Relaxed structures: In4SbTe3

In In4SbTe3, one Te atom in 12 (site 2 of 2) was replaced by Se or Br. All runs used one cell of 32 atoms, in which the atoms and the lattice relaxed.

Se substituting for Te (site 2 of 2) in In4SbTe3 (I4/mmm), 1 in 12, relaxed in r2SCAN:
{"group": "I-42m", "cell": {"a": 8.736, "c": 24.539}, "sites": [["In", "4e", 0, 0, 0.124], ["In", "4e", 0, 0, 0.3795], ["In", "8h", 0, 0.5, 0.1248], ["In", "8i", 0.2442, 0.2442, 0.498], ["In", "8i", 0.2498, 0.2498, 0.2527], ["Sb", "8i", 0.2484, 0.2484, 0.3756], ["Se", "2b", 0, 0, 0.5], ["Te", "2a", 0, 0, 0], ["Te", "4c", 0, 0.5, 0], ["Te", "4d", 0, 0.5, 0.25], ["Te", "4e", 0, 0, 0.2499], ["Te", "8i", 0.2494, 0.2494, 0.6245]]}

Se substituting for Te (site 2 of 2) in In4SbTe3 (I4/mmm), 1 in 12, relaxed in PBEsol:
{"group": "I-42m", "cell": {"a": 8.646, "c": 24.274}, "sites": [["In", "4e", 0, 0, 0.1244], ["In", "4e", 0, 0, 0.3795], ["In", "8h", 0, 0.5, 0.1249], ["In", "8i", 0.2441, 0.2441, 0.4983], ["In", "8i", 0.2499, 0.2499, 0.2522], ["Sb", "8i", 0.2488, 0.2488, 0.3754], ["Se", "2b", 0, 0, 0.5], ["Te", "2a", 0, 0, 0], ["Te", "4c", 0, 0.5, 0], ["Te", "4d", 0, 0.5, 0.25], ["Te", "4e", 0, 0, 0.2504], ["Te", "8i", 0.2495, 0.2495, 0.6247]]}

Br substituting for Te (site 2 of 2) in In4SbTe3 (I4/mmm), 1 in 12, relaxed in r2SCAN:
{"group": "I-42m", "cell": {"a": 8.776, "c": 24.729}, "sites": [["Br", "2b", 0, 0, 0.5], ["In", "4e", 0, 0, 0.124], ["In", "4e", 0, 0, 0.3714], ["In", "8h", 0, 0.5, 0.1248], ["In", "8i", 0.2455, 0.2455, 0.9976], ["In", "8i", 0.2495, 0.2495, 0.2527], ["Sb", "8i", 0.2465, 0.2465, 0.3753], ["Te", "2a", 0, 0, 0], ["Te", "4c", 0, 0.5, 0], ["Te", "4d", 0, 0.5, 0.25], ["Te", "4e", 0, 0, 0.2484], ["Te", "8i", 0.2487, 0.2487, 0.6244]]}

Br substituting for Te (site 2 of 2) in In4SbTe3 (I4/mmm), 1 in 12, relaxed in PBEsol:
{"group": "I-42m", "cell": {"a": 8.684, "c": 24.431}, "sites": [["Br", "2b", 0, 0, 0.5], ["In", "4e", 0, 0, 0.124], ["In", "4e", 0, 0, 0.3722], ["In", "8h", 0, 0.5, 0.1248], ["In", "8i", 0.2463, 0.2463, 0.9979], ["In", "8i", 0.2496, 0.2496, 0.252], ["Sb", "8i", 0.2469, 0.2469, 0.3752], ["Te", "2a", 0, 0, 0], ["Te", "4c", 0, 0.5, 0], ["Te", "4d", 0, 0.5, 0.25], ["Te", "4e", 0, 0, 0.2484], ["Te", "8i", 0.2488, 0.2488, 0.6245]]}
